Computed properties of Hg6S3SeTe2 (C2/m)

This crystal was derived from Pb6S3SeTe2 (C2/m; itself made from Pb2STe by substitution) by replacing Pb by Hg.

Method
PBEsol: plane-wave DFT, gave the structure
PET-OMat-S: machine-learned potential, relaxed for itself
r2SCAN: meta-GGA DFT, relaxed for itself

Computing times, on virtual CPUs of a shared Intel Xeon server
Method | k-points | One run
PBEsol | 8×8×8 | 4.4 min on 2 CPUs
r2SCAN | 8×8×8 | 2.7 min on 4 CPUs
HSE06 | 4×4×4 | 3.4 min on 4 CPUs
PET-OMat-S | n/a | under 1 s on 1 CPU
One run is the wall time to compute the 12-atom cell from scratch, at fixed geometry with those k-points, plus any analysis of its bands, orbitals and charges, which differs between methods.

A machine-learned potential finds that this structure, once disturbed, distorts and gains at least 108 meV per atom. The formation energy's elemental references include the S8 molecule. The density of states is a broadened average over interpolated bands, and can be 20% or more from the value at the Fermi level itself.

Structure
{"space_group": "C2/m (No. 12)", "abc_angstrom": [13.477, 3.983, 11.434], "angles": [90, 115.77, 90], "sites": [["S", "4i", 0.1637, 0, 0.3403], ["S", "2b", 0, 0.5, 0], ["Se", "2d", 0, 0.5, 0.5], ["Te", "4i", 0.1686, 0, 0.8259], ["Hg", "4i", 0.1659, 0, 0.5724], ["Hg", "4i", 0.1533, 0, 0.0853], ["Hg", "4i", 0.5136, 0, 0.2581]]}

Properties
Property | Method and value
Formation energy (eV/atom) | PBEsol gives −0.063, PET-OMat-S gives 0.025, r2SCAN gives −0.060
Volume per atom (Å³) | PBEsol gives 23.03, PET-OMat-S gives 25.16, r2SCAN gives 24.13
Density of states within 0.4 eV of E_F (states/eV per atom) | PBEsol gives 0.44, r2SCAN gives 0.42

It has no band gap in PBEsol.

Stability
At 0 K, PET-OMat-S finds it unstable, with imaginary vibration at the zone centre (down to 132i cm⁻¹).